Relaxed structures: Cs3P2Cl9

In Cs3P2Cl9, a fraction x of the Cl atoms was replaced by Br. Every composition used one cell of 14 atoms with 9 of these sites, and the atoms and the lattice relaxed.

Cs3P2BrCl8 (C2/m), relaxed in PBEsol (VASP):
{"group": "C2/m", "cell": {"a": 12.783, "b": 7.304, "c": 8.834, "beta": 90.66}, "sites": [["Br", "2b", 0, 0.5, 0], ["Cl", "4e", 0.25, 0.25, 0], ["Cl", "4i", 0.1834, 0, 0.3202], ["Cl", "8j", 0.0976, 0.2803, 0.6751], ["Cs", "2a", 0, 0, 0], ["Cs", "4i", 0.1698, 0.5, 0.32], ["P", "4i", 0.1702, 0.5, 0.8147]]}

Cs3P2Br4Cl5 (P1), relaxed in PBEsol (VASP):
14
Lattice="7.4083 0.0203 -0.0006 -3.6866 6.4078 0.0073 -0.001 0.0098 8.9755" pbc="T T T"
Cs 7.382 0.035 0.007
Cl 1.927 3.197 0.081
P 3.654 2.202 1.612
Cl 2.077 1.282 2.821
Cs -0.012 4.251 2.831
Br 3.689 4.221 2.943
Br 5.43 1.154 2.97
Br 0.022 2.224 6.026
Cs 3.721 2.203 6.12
Cl -1.578 5.166 6.124
Cl 1.603 5.184 6.12
P -0.012 4.274 7.326
Cl -1.852 3.237 8.935
Br 3.68 0.027 8.95

Cs3P2Br7Cl2 (Cm), relaxed in PBEsol (VASP):
{"group": "Cm", "cell": {"a": 12.943, "b": 7.516, "c": 9.113, "beta": 90.59}, "sites": [["Br", "2a", 0.3204, 0.5, 0.3282], ["Br", "4b", 0.0858, 0.2668, 0.324], ["Br", "4b", 0.2479, 0.249, 0.9964], ["Br", "4b", 0.4125, 0.2332, 0.674], ["Cl", "2a", 0.0054, 0.5, 0.0107], ["Cl", "2a", 0.1935, 0, 0.6818], ["Cs", "2a", 0.1657, 0.5, 0.6772], ["Cs", "2a", 0.3339, 0, 0.3171], ["Cs", "2a", 0.4967, 0.5, 0.0025], ["P", "2a", 0.1603, 0.5, 0.1786], ["P", "2a", 0.3318, 0, 0.8152]]}

Cs3P2Br9 (P-3m1), relaxed in PBEsol (VASP):
{"group": "P-3m1", "cell": {"a": 7.543, "c": 9.198}, "sites": [["Br", "3e", 0, 0.5, 0], ["Br", "6i", 0.1788, 0.3577, 0.6743], ["Cs", "1a", 0, 0, 0], ["Cs", "2d", "1/3", "2/3", 0.3214], ["P", "2d", "1/3", "2/3", 0.817]]}
